Relaxed structures: Nb3V8Mo

In Nb3V8Mo, one Nb atom in 9 (next to 4 Nb and 12 V) was replaced by Ti, Zr or Ta. All runs used one cell of 36 atoms, in which the atoms and the lattice relaxed.

Nb3V8Mo (P3m1), relaxed in r2SCAN:
{"group": "P3m1", "cell": {"a": 5.051, "c": 8.059}, "sites": [["Mo", "1c", "2/3", "1/3", 0.8796], ["Nb", "1a", 0, 0, 0.3789], ["Nb", "1a", 0, 0, 0.9999], ["Nb", "1c", "2/3", "1/3", 0.5036], ["V", "1b", "1/3", "2/3", 0.4404], ["V", "1b", "1/3", "2/3", 0.9393], ["V", "3d", 0.1644, 0.3288, 0.6925], ["V", "3d", 0.5025, 0.005, 0.1869]]}

Nb3V8Mo (P3m1), relaxed in PBEsol:
{"group": "P3m1", "cell": {"a": 5.017, "c": 7.98}, "sites": [["Mo", "1c", "2/3", "1/3", 0.1204], ["Nb", "1a", 0, 0, 0.0001], ["Nb", "1a", 0, 0, 0.6211], ["Nb", "1c", "2/3", "1/3", 0.4964], ["V", "1b", "1/3", "2/3", 0.0609], ["V", "1b", "1/3", "2/3", 0.5597], ["V", "3d", 0.1642, 0.3284, 0.3076], ["V", "3d", 0.5028, 0.0055, 0.813]]}

Nb3V8Mo (P3m1), relaxed in r2SCAN+D3(BJ)-ATM:
{"group": "P3m1", "cell": {"a": 5.039, "c": 8.028}, "sites": [["Mo", "1c", "2/3", "1/3", 0.8796], ["Nb", "1a", 0, 0, 0.3789], ["Nb", "1a", 0, 0, 0.9999], ["Nb", "1c", "2/3", "1/3", 0.5036], ["V", "1b", "1/3", "2/3", 0.4404], ["V", "1b", "1/3", "2/3", 0.9393], ["V", "3d", 0.1644, 0.3287, 0.6925], ["V", "3d", 0.5026, 0.0052, 0.1869]]}

Nb3V8Mo (P3m1), relaxed in HSE12s:
{"group": "P3m1", "cell": {"a": 5.015, "c": 8.003}, "sites": [["Mo", "1b", "1/3", "2/3", 0.88], ["Nb", "1a", 0, 0, 0.3789], ["Nb", "1a", 0, 0, 0.9996], ["Nb", "1b", "1/3", "2/3", 0.5036], ["V", "1c", "2/3", "1/3", 0.4404], ["V", "1c", "2/3", "1/3", 0.9395], ["V", "3d", 0.0037, 0.5019, 0.1866], ["V", "3d", 0.33, 0.165, 0.6927]]}

Nb3V8Mo (P3m1), relaxed in HSE06:
{"group": "P3m1", "cell": {"a": 5.023, "c": 8.019}, "sites": [["Mo", "1c", "2/3", "1/3", 0.8798], ["Nb", "1a", 0, 0, 0.3789], ["Nb", "1a", 0, 0, 0.9998], ["Nb", "1c", "2/3", "1/3", 0.5036], ["V", "1b", "1/3", "2/3", 0.4404], ["V", "1b", "1/3", "2/3", 0.9395], ["V", "3d", 0.1648, 0.3296, 0.6925], ["V", "3d", 0.5021, 0.0041, 0.1868]]}

Ti substituting for Nb (next to 4 Nb and 12 V) in Nb3V8Mo (P3m1), 1 in 9, relaxed in r2SCAN:
{"group": "P31m", "cell": {"a": 8.75, "c": 8.035}, "sites": [["Mo", "3c", 0, 0.6664, 0.1206], ["Nb", "1a", 0, 0, 0.9998], ["Nb", "2b", "1/3", "2/3", 0.6214], ["Nb", "2b", "1/3", "2/3", 0.9998], ["Nb", "3c", 0, 0.6678, 0.4967], ["Ti", "1a", 0, 0, 0.6213], ["V", "3c", 0, 0.1642, 0.3078], ["V", "3c", 0, 0.3323, 0.5596], ["V", "3c", 0, 0.3336, 0.0605], ["V", "3c", 0, 0.5026, 0.8131], ["V", "6d", 0.1632, 0.8311, 0.8126], ["V", "6d", 0.1686, 0.5028, 0.3077]]}

Ti substituting for Nb (next to 4 Nb and 12 V) in Nb3V8Mo (P3m1), 1 in 9, relaxed in PBEsol:
{"group": "P31m", "cell": {"a": 8.686, "c": 7.967}, "sites": [["Mo", "3c", 0, 0.3336, 0.8795], ["Nb", "1a", 0, 0, 0.0001], ["Nb", "2b", "1/3", "2/3", 0.0002], ["Nb", "2b", "1/3", "2/3", 0.3787], ["Nb", "3c", 0, 0.3323, 0.5033], ["Ti", "1a", 0, 0, 0.3787], ["V", "3c", 0, 0.4972, 0.1871], ["V", "3c", 0, 0.6664, 0.9393], ["V", "3c", 0, 0.6678, 0.4403], ["V", "3c", 0, 0.836, 0.692], ["V", "6d", 0.163, 0.3321, 0.1875], ["V", "6d", 0.1688, 0.666, 0.6922]]}

Ti substituting for Nb (next to 4 Nb and 12 V) in Nb3V8Mo (P3m1), 1 in 9, relaxed in r2SCAN+D3(BJ)-ATM:
{"group": "P31m", "cell": {"a": 8.727, "c": 8.005}, "sites": [["Mo", "3c", 0, 0.3335, 0.8794], ["Nb", "1a", 0, 0, 0.0003], ["Nb", "2b", "1/3", "2/3", 0.0003], ["Nb", "2b", "1/3", "2/3", 0.3786], ["Nb", "3c", 0, 0.3322, 0.5033], ["Ti", "1a", 0, 0, 0.3787], ["V", "3c", 0, 0.4973, 0.1869], ["V", "3c", 0, 0.6664, 0.9395], ["V", "3c", 0, 0.6678, 0.4403], ["V", "3c", 0, 0.8359, 0.6921], ["V", "6d", 0.1631, 0.332, 0.1874], ["V", "6d", 0.1687, 0.6658, 0.6923]]}

Ti substituting for Nb (next to 4 Nb and 12 V) in Nb3V8Mo (P3m1), 1 in 9, relaxed in HSE06:
{"group": "P31m", "cell": {"a": 8.716, "c": 7.966}, "sites": [["Mo", "3c", 0, 0.6665, 0.1204], ["Nb", "1a", 0, 0, 0.9998], ["Nb", "2b", "1/3", "2/3", 0.6213], ["Nb", "2b", "1/3", "2/3", 0.9999], ["Nb", "3c", 0, 0.6679, 0.4966], ["Ti", "1a", 0, 0, 0.6211], ["V", "3c", 0, 0.1643, 0.308], ["V", "3c", 0, 0.3323, 0.5596], ["V", "3c", 0, 0.3338, 0.0603], ["V", "3c", 0, 0.5026, 0.8131], ["V", "6d", 0.1633, 0.8314, 0.8125], ["V", "6d", 0.1685, 0.5027, 0.308]]}

Zr substituting for Nb (next to 4 Nb and 12 V) in Nb3V8Mo (P3m1), 1 in 9, relaxed in r2SCAN:
{"group": "P31m", "cell": {"a": 8.777, "c": 8.065}, "sites": [["Mo", "3c", 0, 0.6657, 0.1205], ["Nb", "1a", 0, 0, 0.0019], ["Nb", "2b", "1/3", "2/3", 0.0008], ["Nb", "2b", "1/3", "2/3", 0.6211], ["Nb", "3c", 0, 0.6646, 0.4951], ["V", "3c", 0, 0.1656, 0.3038], ["V", "3c", 0, 0.334, 0.061], ["V", "3c", 0, 0.3355, 0.5595], ["V", "3c", 0, 0.5034, 0.8139], ["V", "6d", 0.1658, 0.8297, 0.8147], ["V", "6d", 0.1691, 0.503, 0.3072], ["Zr", "1a", 0, 0, 0.6217]]}

Zr substituting for Nb (next to 4 Nb and 12 V) in Nb3V8Mo (P3m1), 1 in 9, relaxed in PBEsol:
{"group": "P31m", "cell": {"a": 8.711, "c": 7.996}, "sites": [["Mo", "3c", 0, 0.6658, 0.8794], ["Nb", "1a", 0, 0, 0.9978], ["Nb", "2b", "1/3", "2/3", 0.3791], ["Nb", "2b", "1/3", "2/3", 0.9992], ["Nb", "3c", 0, 0.6646, 0.5048], ["V", "3c", 0, 0.1655, 0.6957], ["V", "3c", 0, 0.3339, 0.9389], ["V", "3c", 0, 0.3352, 0.4405], ["V", "3c", 0, 0.5034, 0.1864], ["V", "6d", 0.1654, 0.8294, 0.1854], ["V", "6d", 0.1693, 0.5031, 0.6928], ["Zr", "1a", 0, 0, 0.3783]]}

Zr substituting for Nb (next to 4 Nb and 12 V) in Nb3V8Mo (P3m1), 1 in 9, relaxed in r2SCAN+D3(BJ)-ATM:
{"group": "P31m", "cell": {"a": 8.754, "c": 8.036}, "sites": [["Mo", "3c", 0, 0.6657, 0.1205], ["Nb", "1a", 0, 0, 0.0019], ["Nb", "2b", "1/3", "2/3", 0.0008], ["Nb", "2b", "1/3", "2/3", 0.6211], ["Nb", "3c", 0, 0.6647, 0.4952], ["V", "3c", 0, 0.1656, 0.304], ["V", "3c", 0, 0.334, 0.061], ["V", "3c", 0, 0.3354, 0.5595], ["V", "3c", 0, 0.5034, 0.8139], ["V", "6d", 0.1657, 0.8296, 0.8147], ["V", "6d", 0.1691, 0.5031, 0.3071], ["Zr", "1a", 0, 0, 0.6217]]}

Zr substituting for Nb (next to 4 Nb and 12 V) in Nb3V8Mo (P3m1), 1 in 9, relaxed in HSE06:
{"group": "P31m", "cell": {"a": 8.743, "c": 7.998}, "sites": [["Mo", "3c", 0, 0.3343, 0.8798], ["Nb", "1a", 0, 0, 0.9982], ["Nb", "2b", "1/3", "2/3", 0.3787], ["Nb", "2b", "1/3", "2/3", 0.9989], ["Nb", "3c", 0, 0.3355, 0.505], ["V", "3c", 0, 0.4969, 0.1858], ["V", "3c", 0, 0.6646, 0.4405], ["V", "3c", 0, 0.666, 0.9391], ["V", "3c", 0, 0.8341, 0.6963], ["V", "6d", 0.166, 0.336, 0.1854], ["V", "6d", 0.1689, 0.6659, 0.6926], ["Zr", "1a", 0, 0, 0.3786]]}

Ta substituting for Nb (next to 4 Nb and 12 V) in Nb3V8Mo (P3m1), 1 in 9, relaxed in r2SCAN:
{"group": "P31m", "cell": {"a": 8.745, "c": 8.059}, "sites": [["Mo", "3c", 0, 0.6668, 0.1204], ["Nb", "1a", 0, 0, 0.0001], ["Nb", "2b", "1/3", "2/3", 0.6212], ["Nb", "2b", "1/3", "2/3", 0.9998], ["Nb", "3c", 0, 0.6673, 0.4967], ["Ta", "1a", 0, 0, 0.6216], ["V", "3c", 0, 0.1644, 0.3081], ["V", "3c", 0, 0.3328, 0.5596], ["V", "3c", 0, 0.3335, 0.0606], ["V", "3c", 0, 0.5024, 0.8129], ["V", "6d", 0.1637, 0.8311, 0.8129], ["V", "6d", 0.1689, 0.5023, 0.3074]]}

Ta substituting for Nb (next to 4 Nb and 12 V) in Nb3V8Mo (P3m1), 1 in 9, relaxed in PBEsol:
{"group": "P31m", "cell": {"a": 8.687, "c": 7.982}, "sites": [["Mo", "3c", 0, 0.6667, 0.1204], ["Nb", "1a", 0, 0, 0.0002], ["Nb", "2b", "1/3", "2/3", 0.6211], ["Nb", "2b", "1/3", "2/3", 0.9999], ["Nb", "3c", 0, 0.6672, 0.4966], ["Ta", "1a", 0, 0, 0.6216], ["V", "3c", 0, 0.1642, 0.3081], ["V", "3c", 0, 0.3329, 0.5596], ["V", "3c", 0, 0.3335, 0.0608], ["V", "3c", 0, 0.5027, 0.8128], ["V", "6d", 0.1636, 0.8308, 0.8128], ["V", "6d", 0.1691, 0.5025, 0.3075]]}

Ta substituting for Nb (next to 4 Nb and 12 V) in Nb3V8Mo (P3m1), 1 in 9, relaxed in r2SCAN+D3(BJ)-ATM:
{"group": "P31m", "cell": {"a": 8.724, "c": 8.026}, "sites": [["Mo", "3c", 0, 0.6668, 0.1204], ["Nb", "1a", 0, 0, 0.0001], ["Nb", "2b", "1/3", "2/3", 0.6212], ["Nb", "2b", "1/3", "2/3", 0.9998], ["Nb", "3c", 0, 0.6673, 0.4967], ["Ta", "1a", 0, 0, 0.6216], ["V", "3c", 0, 0.1643, 0.3081], ["V", "3c", 0, 0.3329, 0.5596], ["V", "3c", 0, 0.3335, 0.0606], ["V", "3c", 0, 0.5025, 0.8129], ["V", "6d", 0.1637, 0.831, 0.8129], ["V", "6d", 0.1689, 0.5024, 0.3074]]}

Ta substituting for Nb (next to 4 Nb and 12 V) in Nb3V8Mo (P3m1), 1 in 9, relaxed in HSE12s:
{"group": "P31m", "cell": {"a": 8.684, "c": 8.003}, "sites": [["Mo", "3c", 0, 0.6668, 0.1201], ["Nb", "1a", 0, 0, 0.0006], ["Nb", "2b", "1/3", "2/3", 0.0001], ["Nb", "2b", "1/3", "2/3", 0.621], ["Nb", "3c", 0, 0.6672, 0.4965], ["Ta", "1a", 0, 0, 0.6216], ["V", "3c", 0, 0.165, 0.3079], ["V", "3c", 0, 0.333, 0.5595], ["V", "3c", 0, 0.3336, 0.0604], ["V", "3c", 0, 0.5017, 0.8131], ["V", "6d", 0.1644, 0.8317, 0.8134], ["V", "6d", 0.1683, 0.5018, 0.3072]]}

Ta substituting for Nb (next to 4 Nb and 12 V) in Nb3V8Mo (P3m1), 1 in 9, relaxed in HSE06:
{"group": "P31m", "cell": {"a": 8.699, "c": 8.019}, "sites": [["Mo", "3c", 0, 0.3332, 0.8797], ["Nb", "1a", 0, 0, 0.9995], ["Nb", "2b", "1/3", "2/3", 0], ["Nb", "2b", "1/3", "2/3", 0.3789], ["Nb", "3c", 0, 0.3328, 0.5034], ["Ta", "1a", 0, 0, 0.3784], ["V", "3c", 0, 0.4981, 0.1871], ["V", "3c", 0, 0.6664, 0.9396], ["V", "3c", 0, 0.667, 0.4405], ["V", "3c", 0, 0.8352, 0.6919], ["V", "6d", 0.1642, 0.3328, 0.1869], ["V", "6d", 0.1685, 0.6665, 0.6926]]}
